Computed properties of Zn3CdHgSeTe4 (Pm)

Zn3CdHgSeTe4 was built from Cd4HgSeTe4 (R3m; itself made from CdTe by substitution) by replacing 75% of the Cd by Zn in an ordered pattern.

GPAW relaxed the cell in PBEsol, with GPAW's PBE PAW data sets, plane waves to 550 eV, Gaussian smearing of 0.02 eV. That geometry also served for the hybrid HSE06 (VASP).

Computing times, on virtual CPUs of a shared Intel Xeon server
Method | k-points | One run
PBEsol (GPAW) | 5×3×1 | 7 min on 6 CPUs
r2SCAN (VASP) | 5×3×1 | not given
r2SCAN0 (VASP) | 3×2×1 | not given
HSE06 (VASP) | 3×2×1 | not given
One run is the wall time to compute the 20-atom cell from scratch, at fixed geometry with those k-points, plus any analysis of its bands, orbitals and charges, which differs between methods.

Spin-orbit coupling is left out of the properties listed below, though the crystal holds Hg and Te.

The crystal is monoclinic (Pm). Its primitive cell in extended XYZ format, in Å:
20
Lattice="4.3478 0 0 0 -7.5361 0.0074 0 2.5293 -17.7818" pbc="T T T"
Se 2.174 -6.25 -6.207
Se 0 -2.504 -6.314
Cd 0 -7.518 -0.117
Cd 0 -2.531 -3.69
Zn 2.174 -3.803 -0.019
Zn 2.174 -6.248 -3.759
Zn 0 -5.013 -6.871
Zn 2.174 -1.232 -6.875
Zn 2.174 1.254 -14.272
Zn 0 -2.494 -14.259
Te 0 0.113 -2.89
Te 2.174 -3.88 -2.639
Te 0 -5.015 -9.494
Te 2.174 -1.241 -9.498
Te 0 0.012 -13.422
Te 2.174 -3.764 -13.441
Te 2.174 1.171 -16.891
Te 0 -2.415 -16.877
Hg 0 0.014 -10.654
Hg 2.174 -3.755 -10.658

Method | Band gap (eV) | Formation energy (eV/atom) | Volume per atom (Å³)
PBEsol | 0.02 | −0.356 | 29.13
HSE06 | 0.83 | n/a | n/a

The PBEsol gap is so narrow that the bands may be crossed or inverted. r2SCAN0 typically makes a semiconductor's gap 0.7 eV too wide. The hybrid r2SCAN0 in the program VASP disagrees on the band gap, giving 1.67 eV.

At 0 K, the machine-learned potential PET-OMat-S finds no imaginary vibration in a supercell of 40 atoms. Its PBEsol energy of mixing from Cd4HgSeTe4 and Zn4HgSeTe4 in the R3m structure is +12 meV/atom.